Computed properties of Ag2InSn (P4/mmm)

The starting structure is that of In (I4/mmm), with 1/2 of the In replaced by Ag and 1/4 of the In replaced by Sn in one ordered arrangement.

Method
Structure relaxed by PBEsol in the program VASP. Relaxed separately: the machine-learned potential PET-OMAD-S.

Computing times, on virtual CPUs of a shared server
Method | k-points | One run
PBEsol (VASP) | 8×8×8 | 63 s on 1 CPU
r2SCAN (VASP) | 8×8×8 | 3.7 min on 1 CPU
PET-OMAD-S | n/a | under 1 s on 1 CPU
One run is the wall time to compute the 4-atom cell from scratch, at fixed geometry with those k-points, plus any analysis of its bands, orbitals and charges, which differs between methods.

The density of states is a broadened average over interpolated bands, and can be 20% or more from the value at the Fermi level itself. The k-mesh alone can make changes of about 3% in the density of states, so its trend here is hardly resolved.

Properties
Property | Method and value
Formation energy (eV/atom) | PBEsol gives 0.029, PET-OMAD-S gives 0.023
Density of states within 0.4 eV of E_F (states/eV per atom) | PBEsol gives 0.34

Stability
At 0 K, PBEsol finds almost no stiffness against one strain, though PBEsol in the program GPAW finds no imaginary vibration at the zone centre. In PBEsol it is unstable against its elements.

Structure
The crystal is tetragonal (P4/mmm). Its primitive cell in extended XYZ format, in Å:
4
Lattice="4.3821 0 0 0 4.3821 0 0 0 4.2399" pbc="T T T"
Ag 0 2.191 2.12
Ag 2.191 0 2.12
In 0 0 0
Sn 2.191 2.191 0